Hexagonal Mg3Co3Al7 from first principles

The starting structure is that of Mn3Al10 (P63/mmc), with Mn replaced by Co, and the Al on one of its sites replaced by Mg.

Method
VASP relaxed the atoms and the lattice in PBE, with PBE PAW potentials (Mg, Al, Co), a 520 eV cutoff, Gaussian smearing of 0.1 eV and 4×4×4 k-points along the computed cell's own vectors. The spins are collinear and spin–orbit coupling is left out, so no moment has an orbital part. An atom's moment is the part within a sphere round it, so the atoms' moments needn't add up to the cell's.

Computing times, on virtual CPUs of a shared Intel Xeon server
Method | k-points | Work | Runs | Total CPU time
PBE (VASP) | 4×4×4 | 1 cell of 26 atoms, relaxed | 4 | 79 min
A total includes any relaxation, mostly from another method's geometry, and further runs for band edges, spin states, other properties or references, whose cells and meshes can differ.

The PBE formation energy is against the pure elements, each relaxed by the same method, and has no fitted corrections. In a test on known compounds, such values lay typically 0.05 eV per atom from measured enthalpies, and over 0.18 in one case of ten. It doesn't show whether the crystal is stable against other compounds.

Results
Property | Method and value
Net spin moment of the 26-atom cell | PBE gives 0.00 μB
Formation energy | PBE gives −0.225 eV/atom
Volume | PBE gives 15.50 Å³ per atom

In PBE the state given has no atom with a moment of 0.1 μB or more, and no gap or one of under 0.1 eV. Its spins started with sizes of 2.5 μB on Co. The crystal was first relaxed from a start with parallel spins, and two other patterns of signs were then tried at that geometry. Both ended with much the same moments as the first. An order that wasn't tried may lie lower. The relaxation kept the symmetry of the atoms and their starting spins. Any distortions of under 0.02 Å were then averaged out.

Structure
The crystal is hexagonal (P63/mmc). Its 26-atom cell in POSCAR format:
Mg3Co3Al7
1.0
7.9188 0 0
-3.9594 6.8579 0
0 0 7.4223
Mg Al Co
6 14 6
Direct
0.4585 0.917 0.25
0.5415 0.4585 0.75
0.917 0.4585 0.75
0.083 0.5415 0.25
0.4585 0.5415 0.25
0.5415 0.083 0.75
0 0 0
0 0 0.5
0.1916 0.3832 0.9341
0.8084 0.1916 0.4341
0.3832 0.1916 0.4341
0.6168 0.8084 0.9341
0.1916 0.8084 0.9341
0.8084 0.6168 0.0659
0.8084 0.1916 0.0659
0.8084 0.6168 0.4341
0.3832 0.1916 0.0659
0.6168 0.8084 0.5659
0.1916 0.3832 0.5659
0.1916 0.8084 0.5659
0.1178 0.2356 0.25
0.8822 0.1178 0.75
0.2356 0.1178 0.75
0.7644 0.8822 0.25
0.1178 0.8822 0.25
0.8822 0.7644 0.75

Spin moments in μB, in the same order of atoms:
PBE: 0.00 0.00 0.00 0.00 0.00 0.00 0.00 0.00 0.00 0.00 0.00 0.00 0.00 0.00 0.00 0.00 0.00 0.00 0.00 0.00 0.00 0.00 0.00 0.00 0.00 0.00